Crystal record: Au2AgGe (P-6m2)

This crystal was derived from Au2AgSn (P-6m2; itself made from AuSn by substitution) by replacing Sn by Ge.

PBEsol: plane-wave DFT (VASP), gave the structure
PET-OMat-S: machine-learned potential, relaxed for itself

Computing times, on virtual CPUs of a shared server
Method | k-points | One run
PBEsol (VASP) | 10×10×7 | 50 s on 1 CPU
r2SCAN (VASP) | 10×10×7 | 3.1 min on 1 CPU
PET-OMat-S | n/a | under 1 s on 1 CPU
One run is the wall time to compute the 4-atom cell from scratch, at fixed geometry with those k-points, plus any analysis of its bands, orbitals and charges, which differs between methods.

A machine-learned potential finds that this structure, once disturbed, distorts and gains at least 69 meV per atom. Relaxed with PBEsol (GPAW) in place of PBEsol (VASP), this cell has proportions that differ by 19%, so its geometry is uncertain. The density of states is a broadened average over interpolated bands, and can be 20% or more from the value at the Fermi level itself. The Fermi velocity is from interpolated bands, which at times puts it 10 to 20% too low.

The crystal is hexagonal (P-6m2). Its primitive cell in extended XYZ format, in Å:
4
Lattice="3.9651 0 0 -1.9826 3.4339 0 0 0 5.681" pbc="T T T"
Ag 1.983 1.145 2.84
Ge 0 2.289 0
Au 0 0 1.384
Au 0 0 4.297

At 0 K, PET-OMat-S finds almost no stiffness against one strain. In PBEsol it is unstable against its elements.

Property | PBEsol | PET-OMat-S
Formation energy (eV/atom) | 0.120 | 0.069
Volume per atom (Å³) | 19.34 | 20.61
Density of states at E_F (states/eV per atom) | 0.44 | n/a
Mean Fermi velocity (10⁵ m/s) | 8.3 | n/a

It has no band gap in PBEsol. In GPAW, PBEsol gives a density of states at E_F of 0.35 states/eV per atom.